Relaxed structures: Nb3Pt

In Nb3Pt, one Nb atom in 24 was replaced by Ca, Cu or Ru. All runs used one cell of 32 atoms, in which the atoms and the lattice relaxed.

Ca substituting for Nb in Nb3Pt (Pm-3n), 1 in 24, relaxed in r2SCAN:
{"group": "I-4m2", "cell": {"a": 10.377, "c": 10.386}, "sites": [["Ca", "2a", 0, 0, 0], ["Nb", "2b", 0, 0, 0.5], ["Nb", "2c", 0, 0.5, 0.25], ["Nb", "2d", 0, 0.5, 0.75], ["Nb", "4e", 0, 0, 0.261], ["Nb", "4f", 0, 0.5, 0.5004], ["Nb", "16j", 0.125, 0.2478, 0.6268], ["Nb", "16j", 0.1255, 0.2515, 0.1272], ["Pt", "8i", 0, 0.2535, 0.3791], ["Pt", "8i", 0, 0.2567, 0.8762]]}

Ca substituting for Nb in Nb3Pt (Pm-3n), 1 in 24, relaxed in PBEsol:
{"group": "I-4m2", "cell": {"a": 10.3, "c": 10.296}, "sites": [["Ca", "2d", 0, 0.5, 0.75], ["Nb", "2a", 0, 0, 0], ["Nb", "2b", 0, 0, 0.5], ["Nb", "2c", 0, 0.5, 0.25], ["Nb", "4e", 0, 0, 0.2497], ["Nb", "4f", 0, 0.5, 0.0099], ["Nb", "16j", 0.1251, 0.252, 0.1237], ["Nb", "16j", 0.1255, 0.2483, 0.6233], ["Pt", "8i", 0, 0.2442, 0.8747], ["Pt", "8i", 0, 0.2474, 0.3721]]}

Ca substituting for Nb in Nb3Pt (Pm-3n), 1 in 24, relaxed in HSE06:
{"group": "I-4m2", "cell": {"a": 10.337, "c": 10.354}, "sites": [["Ca", "2a", 0, 0, 0], ["Nb", "2b", 0, 0, 0.5], ["Nb", "2c", 0, 0.5, 0.25], ["Nb", "2d", 0, 0.5, 0.75], ["Nb", "4e", 0, 0, 0.2612], ["Nb", "4f", 0, 0.5, 0.5006], ["Nb", "16j", 0.1252, 0.2473, 0.6274], ["Nb", "16j", 0.1254, 0.2511, 0.1278], ["Pt", "8i", 0, 0.254, 0.3808], ["Pt", "8i", 0, 0.2585, 0.8766]]}

Cu substituting for Nb in Nb3Pt (Pm-3n), 1 in 24, relaxed in r2SCAN:
{"group": "I-4m2", "cell": {"a": 10.305, "c": 10.319}, "sites": [["Cu", "2a", 0, 0, 0], ["Nb", "2b", 0, 0, 0.5], ["Nb", "2c", 0, 0.5, 0.25], ["Nb", "2d", 0, 0.5, 0.75], ["Nb", "4e", 0, 0, 0.253], ["Nb", "4f", 0, 0.5, 0.0006], ["Nb", "16j", 0.1237, 0.2442, 0.123], ["Nb", "16j", 0.1263, 0.2467, 0.6247], ["Pt", "8i", 0, 0.2543, 0.8758], ["Pt", "8i", 0, 0.2558, 0.3756]]}

Cu substituting for Nb in Nb3Pt (Pm-3n), 1 in 24, relaxed in PBEsol:
{"group": "I-4m2", "cell": {"a": 10.23, "c": 10.239}, "sites": [["Cu", "2a", 0, 0, 0], ["Nb", "2b", 0, 0, 0.5], ["Nb", "2c", 0, 0.5, 0.25], ["Nb", "2d", 0, 0.5, 0.75], ["Nb", "4e", 0, 0, 0.2525], ["Nb", "4f", 0, 0.5, 0.0005], ["Nb", "16j", 0.1238, 0.2444, 0.1229], ["Nb", "16j", 0.1261, 0.2468, 0.6245], ["Pt", "8i", 0, 0.2537, 0.8756], ["Pt", "8i", 0, 0.2555, 0.3751]]}

Cu substituting for Nb in Nb3Pt (Pm-3n), 1 in 24, relaxed in HSE06:
{"group": "I-4m2", "cell": {"a": 10.266, "c": 10.286}, "sites": [["Cu", "2a", 0, 0, 0], ["Nb", "2b", 0, 0, 0.5], ["Nb", "2c", 0, 0.5, 0.25], ["Nb", "2d", 0, 0.5, 0.75], ["Nb", "4e", 0, 0, 0.2544], ["Nb", "4f", 0, 0.5, 0.0006], ["Nb", "16j", 0.1237, 0.2442, 0.1235], ["Nb", "16j", 0.1266, 0.2465, 0.6255], ["Pt", "8i", 0, 0.2554, 0.8765], ["Pt", "8i", 0, 0.256, 0.3771]]}

Ru substituting for Nb in Nb3Pt (Pm-3n), 1 in 24, relaxed in r2SCAN:
{"group": "I-4m2", "cell": {"a": 10.32, "c": 10.298}, "sites": [["Nb", "2a", 0, 0, 0], ["Nb", "2b", 0, 0, 0.5], ["Nb", "2c", 0, 0.5, 0.25], ["Nb", "4e", 0, 0, 0.2511], ["Nb", "4f", 0, 0.5, 0.5074], ["Nb", "16j", 0.1245, 0.2551, 0.6267], ["Nb", "16j", 0.1258, 0.2536, 0.1267], ["Pt", "8i", 0, 0.2433, 0.8769], ["Pt", "8i", 0, 0.2468, 0.3759], ["Ru", "2d", 0, 0.5, 0.75]]}

Ru substituting for Nb in Nb3Pt (Pm-3n), 1 in 24, relaxed in PBEsol:
{"group": "I-4m2", "cell": {"a": 10.241, "c": 10.225}, "sites": [["Nb", "2a", 0, 0, 0], ["Nb", "2b", 0, 0, 0.5], ["Nb", "2c", 0, 0.5, 0.25], ["Nb", "4e", 0, 0, 0.2509], ["Nb", "4f", 0, 0.5, 0.5066], ["Nb", "16j", 0.1245, 0.2549, 0.6269], ["Nb", "16j", 0.1256, 0.2531, 0.1266], ["Pt", "8i", 0, 0.2443, 0.8768], ["Pt", "8i", 0, 0.2473, 0.3762], ["Ru", "2d", 0, 0.5, 0.75]]}

Ru substituting for Nb in Nb3Pt (Pm-3n), 1 in 24, relaxed in HSE06:
{"group": "I-4m2", "cell": {"a": 10.286, "c": 10.251}, "sites": [["Nb", "2a", 0, 0, 0], ["Nb", "2b", 0, 0, 0.5], ["Nb", "2c", 0, 0.5, 0.25], ["Nb", "4e", 0, 0, 0.2513], ["Nb", "4f", 0, 0.5, 0.5081], ["Nb", "16j", 0.1246, 0.2554, 0.626], ["Nb", "16j", 0.1262, 0.254, 0.1259], ["Pt", "8i", 0, 0.2421, 0.8758], ["Pt", "8i", 0, 0.2465, 0.3746], ["Ru", "2d", 0, 0.5, 0.75]]}
